SnAgSb (P4/nmm)

This crystal was modelled from MgAgSb (P4/nmm) by replacing Mg by Sn.

r2SCAN: meta-GGA DFT (our DFT code), gave the structure
HSE06: hybrid DFT (our DFT code), relaxed for itself
PBEsol: plane-wave DFT (our DFT code), relaxed for itself
PET-OMat-S: machine-learned potential, relaxed for itself

Computing times, on virtual CPUs of a shared AMD EPYC server
Method | k-points | One run
r2SCAN (our DFT code) | 9×9×6 | 56 s on 1 CPU
r2SCAN (VASP) | 9×9×6 | not given
PBEsol (our DFT code) | 9×9×6 | 29 s on 1 CPU
r2SCAN+rVV10 (VASP) | 9×9×6 | not given
r2SCAN-L (VASP) | 9×9×6 | not given
HSE06 (our DFT code) | 7×7×5 | 44 s on 6 CPUs
PET-OMat-S | n/a | under 1 s on 1 CPU
One run is the wall time to compute the 6-atom cell from scratch, at fixed geometry with those k-points, plus any analysis of its bands, orbitals and charges, which differs between methods.

A machine-learned potential finds that this structure, once disturbed, distorts and gains at least 13 meV per atom. HSE06 tends to make a metal's bands too wide and its moments too large, so a GGA is often nearer to measurement. The density of states is a broadened average over interpolated bands, and can be 20% or more from the value at the Fermi level itself.

Method | Formation energy (eV/atom) | Volume per atom (Å³) | Density of states at E_F (states/eV per atom) | Highest phonon at Γ (cm⁻¹)
r2SCAN | 0.144 | 25.34 | 0.31 | n/a
HSE06 | 0.094 | 25.35 | 0.27 | 109
PBEsol | 0.060 | 24.47 | 0.34 | 114
PET-OMat-S | 0.078 | 26.30 | n/a | 97

It has no band gap in r2SCAN. It has none in HSE06 either.

At 0 K, PBEsol finds almost no stiffness against one strain. In r2SCAN it is unstable against its elements.

The crystal is tetragonal (P4/nmm). Its primitive cell in POSCAR format:
SnAgSb
1.0
4.3509 0 0
0 4.3509 0
0 0 8.03
Sn Ag Sb
2 2 2
Direct
0.5 0 0.327
0 0.5 0.673
0 0 0
0.5 0.5 0
0.5 0 0.7432
0 0.5 0.2568